Relaxed structures: MgAl3

One point defect at a time was put into MgAl3: Al-on-Mg antisite; Al vacancy (next to 8 Al and 4 Mg). The perfect cell has 32 atoms. Its lattice was held, and the atoms relaxed.

MgAl3 (Cmmm), relaxed in PBEsol (VASP):
{"group": "Cmmm", "cell": {"a": 5.815, "b": 8.164, "c": 2.953}, "sites": [["Al", "2c", 0, 0.5, 0.5], ["Al", "4e", 0.25, 0.25, 0], ["Mg", "2d", 0, 0, 0.5]]}

A neutral Al-on-Mg antisite in MgAl3 (Cmmm), 32-atom cell, relaxed in PBEsol (VASP):
{"group": "Fmmm", "cell": {"a": 11.631, "b": 11.81, "c": 16.328}, "sites": [["Al", "4b", 0, 0, 0.5], ["Al", "8c", 0, 0.25, 0.25], ["Al", "8e", 0.25, 0.25, 0], ["Al", "8g", 0.2482, 0, 0.5], ["Al", "8i", 0, 0, 0.2504], ["Al", "32p", 0.1245, 0.1233, 0.3766], ["Al", "32p", 0.1248, 0.1253, 0.125], ["Mg", "4a", 0, 0, 0], ["Mg", "8d", 0.25, 0, 0.25], ["Mg", "8f", 0.25, 0.25, 0.25], ["Mg", "8h", 0, 0.2484, 0.5]]}

A neutral Al vacancy (next to 8 Al and 4 Mg) in MgAl3 (Cmmm), 32-atom cell, relaxed in PBEsol (VASP):
{"group": "C2/m", "cell": {"a": 11.631, "b": 11.81, "c": 10.023, "beta": 125.46}, "sites": [["Al", "2a", 0, 0, 0], ["Al", "2b", 0, 0.5, 0], ["Al", "2c", 0, 0, 0.5], ["Al", "4e", 0.25, 0.25, 0], ["Al", "4f", 0.25, 0.25, 0.5], ["Al", "4g", 0, 0.247, 0], ["Al", "4h", 0, 0.2472, 0.5], ["Al", "4i", 0.2463, 0.5, 0.994], ["Al", "4i", 0.2489, 0, 0.5023], ["Al", "8j", 0.0006, 0.124, 0.2488], ["Al", "8j", 0.0029, 0.3752, 0.2532], ["Mg", "8j", 0.242, 0.377, 0.7412], ["Mg", "8j", 0.2496, 0.3743, 0.2477]]}
